Relaxed structures: CuIn2

In CuIn2, every Cu atom was replaced by Ni, Ag or Au. Each began in the structure of CuIn2, and the atoms and the lattice relaxed within its symmetry.

CuIn2 (P-3m1), unstable to distortion according to a learned potential, relaxed in PBE (our DFT code):
{"group": "P-3m1", "cell": {"a": 3.403, "c": 6.417}, "sites": [["Cu", "1a", 0, 0, 0], ["In", "2d", "1/3", "2/3", 0.2984]]}

NiIn2 (P-3m1), unstable to distortion according to a learned potential, relaxed in PBE (our DFT code):
{"group": "P-3m1", "cell": {"a": 3.281, "c": 6.46}, "sites": [["In", "2d", "1/3", "2/3", 0.2903], ["Ni", "1a", 0, 0, 0]]}

NiIn2 (P-3m1), unstable to distortion according to a learned potential, relaxed in r2SCAN (our DFT code):
{"group": "P-3m1", "cell": {"a": 3.215, "c": 6.436}, "sites": [["In", "2d", "1/3", "2/3", 0.7092], ["Ni", "1a", 0, 0, 0]]}

AgIn2 (P-3m1), relaxed in PBEsol (VASP):
{"group": "P-3m1", "cell": {"a": 3.359, "c": 6.699}, "sites": [["Ag", "1a", 0, 0, 0], ["In", "2d", "1/3", "2/3", 0.3162]]}

AgIn2 (P-3m1), relaxed in PBE (our DFT code):
{"group": "P-3m1", "cell": {"a": 3.455, "c": 6.822}, "sites": [["Ag", "1a", 0, 0, 0], ["In", "2d", "1/3", "2/3", 0.3162]]}

AuIn2 (P-3m1), relaxed in PBEsol (VASP):
{"group": "P-3m1", "cell": {"a": 3.518, "c": 6.32}, "sites": [["Au", "1a", 0, 0, 0], ["In", "2d", "1/3", "2/3", 0.3079]]}

AuIn2 (P-3m1), relaxed in PBE (our DFT code):
{"group": "P-3m1", "cell": {"a": 3.674, "c": 6.32}, "sites": [["Au", "1a", 0, 0, 0], ["In", "2d", "1/3", "2/3", 0.3049]]}

AuIn2 (P-3m1), held on the lattice of CuIn2, relaxed in PBEsol (VASP):
{"group": "P-3m1", "cell": {"a": 3.321, "c": 6.301}, "sites": [["Au", "1a", 0, 0, 0], ["In", "2d", "1/3", "2/3", 0.3158]]}

AuIn2 (P-3m1), held on the lattice of CuIn2, relaxed in PBE (our DFT code):
{"group": "P-3m1", "cell": {"a": 3.403, "c": 6.417}, "sites": [["Au", "1a", 0, 0, 0], ["In", "2d", "1/3", "2/3", 0.6858]]}
